Cubic CsMnBO3 from first principles

The starting structure is that of CsCdBO3 (P213), with Cd replaced by Mn.

Method
VASP relaxed the atoms and the lattice in PBE+U, with PBE PAW potentials (B, O, Mn_pv, Cs_sv), a 520 eV cutoff, Gaussian smearing of 0.05 eV, U = 3.9 eV on Mn d and 3×3×3 k-points along the computed cell's own vectors. r2SCAN was run once at that geometry, with no U, from the same starting spins. The spins are collinear and spin–orbit coupling is left out, so no moment has an orbital part. An atom's moment is the part within a sphere round it, so the atoms' moments needn't add up to the cell's. In a test, such moments on V to Ni lay typically 0.2 to 0.4 μB from measured ordered moments. In a test, a search of spin orders like the one below ended with antiparallel spins for three in four known antiferromagnets, and with parallel ones for seven in eight ferromagnets.

Computing times, on virtual CPUs of a shared Intel Xeon server
Method | k-points | Work | Runs | Total CPU time
PBE+U (VASP) | 3×3×3 | 1 cell of 24 atoms, relaxed | 6 | 60 min
r2SCAN (VASP) | 3×3×3 | 1 cell of 24 atoms, fixed geometry | 1 | 39 min
A total includes any relaxation, mostly from another method's geometry, and further runs for band edges, spin states, other properties or references, whose cells and meshes can differ.

The PBE+U formation energy is against the pure elements, each relaxed by the same method but with no U on Mn. It includes the fitted corrections of Wang et al. (2021) that the Materials Project uses: −0.687 eV for each O and −1.668 eV for each Mn. In a test on known compounds, such values lay typically 0.05 eV per atom from measured enthalpies, and over 0.18 in one case of ten. It doesn't show whether the crystal is stable against other compounds.

Structure
The crystal is cubic (P213). Its 24-atom cell in extended XYZ format, in Å:
24
Lattice="7.3746 0 0 0 7.3746 0 0 0 7.3746" pbc="T T T"
B 4.454 4.454 4.454
B 2.921 0.767 6.608
B 0.767 6.608 2.921
B 6.608 2.921 0.767
O 3.859 0.723 5.584
O 1.791 0.172 2.964
O 4.411 5.478 3.515
O 0.172 2.964 1.791
O 5.478 3.515 4.411
O 0.723 5.584 3.859
O 3.515 4.411 5.478
O 5.584 3.859 0.723
O 2.964 1.791 0.172
O 7.202 6.651 1.897
O 1.897 7.202 6.651
O 6.651 1.897 7.202
Mn 4.727 2.648 6.335
Mn 1.039 1.039 1.039
Mn 6.335 4.727 2.648
Mn 2.648 6.335 4.727
Cs 4.73 1.043 2.644
Cs 1.043 2.644 4.73
Cs 2.644 4.73 1.043
Cs 6.332 6.332 6.332

Spin moments in μB, in the same order of atoms:
PBE+U: 0.00 0.00 0.00 0.00 0.00 0.00 −0.03 0.00 0.00 −0.03 0.00 0.00 0.03 0.00 0.00 0.03 4.62 4.62 −4.62 −4.62 0.00 0.00 0.00 0.00
r2SCAN: 0.00 0.00 0.00 0.00 0.01 0.00 −0.05 0.01 0.00 −0.05 −0.01 0.00 0.05 −0.01 0.00 0.05 4.54 4.54 −4.54 −4.54 0.00 0.00 0.00 0.00

Results
Property | Method and value
Net spin moment of the 24-atom cell | PBE+U gives 0.00 μB, r2SCAN gives 0.00 μB
Formation energy | PBE+U gives −2.414 eV/atom
Volume | PBE+U gives 16.71 Å³ per atom

In PBE+U the state given has antiparallel spins that cancel, and a gap at the computed k-points. Its spins started with sizes of 5 μB on Mn. The crystal was first relaxed from a start with parallel spins, and two other patterns of signs were then tried at that geometry. The lower lay 23 meV per atom of Mn below the first state, so it was relaxed in its turn and is the one given. The first had parallel spins, with a net moment of 20.00 μB for this cell. An order that wasn't tried may lie lower. The relaxation kept the symmetry of the atoms and their starting spins. Any distortions of under 0.02 Å were then averaged out.